Computed properties of CrMnCuIn (P4mm)

CrMnCuIn was built from CrFeCuIn (P4mm; itself made from MnZn by substitution) by replacing Fe by Mn.

Method
We optimised the atoms and lattice with plane-wave PBEsol in VASP, keeping the symmetry. For comparison we relaxed it with the machine-learned potential PET-OMat-S.

Computing times, on virtual CPUs of a shared server
Method | k-points | One run
PBEsol (VASP) | 12×12×7 | 2.1 min on 2 CPUs
PET-OMat-S | n/a | under 1 s on 1 CPU
One run is the wall time to compute the 4-atom cell from scratch, at fixed geometry with those k-points, plus any analysis of its bands, orbitals and charges, which differs between methods.

The density of states is a broadened average over interpolated bands, and can be 20% or more from the value at the Fermi level itself. The formation energy's elemental references include antiferromagnetic fcc Mn. The Fermi velocity is from interpolated bands, which at times puts it 10 to 20% too low. Bulk CrMnCuIn was computed with parallel spins. At its relaxed geometry under PBEsol, one antiparallel start ends about 145 meV per magnetic atom lower, so the moment, gap and stability given are not the ground state's.

Structure
The crystal is tetragonal, P4mm (No. 99), with a = 3.012 Å, c = 6.613 Å. Its sites are Cr 1a (0, 0, 0.532); Mn 1a (0, 0, 0.966); Cu 1b (1/2, 1/2, 0.755); In 1b (1/2, 1/2, 0.247).

Stability
At 0 K, PET-OMat-S finds no imaginary vibration in a supercell of 16 atoms. In PBEsol it is unstable against its elements.

Properties
Property | PBEsol | PET-OMat-S
Formation energy (eV/atom) | 0.395 | 0.307
Spin moment per atom (μB) | 1.73 | n/a
Volume per atom (Å³) | 15.00 | 15.95
Bulk modulus (GPa) | n/a | 86
Density of states at E_F (states/eV per atom) | 0.72 | n/a
Mean Fermi velocity (10⁵ m/s) | 3.2 | n/a

It has no band gap in PBEsol, and the states at the Fermi level are mainly Mn d and Cr d.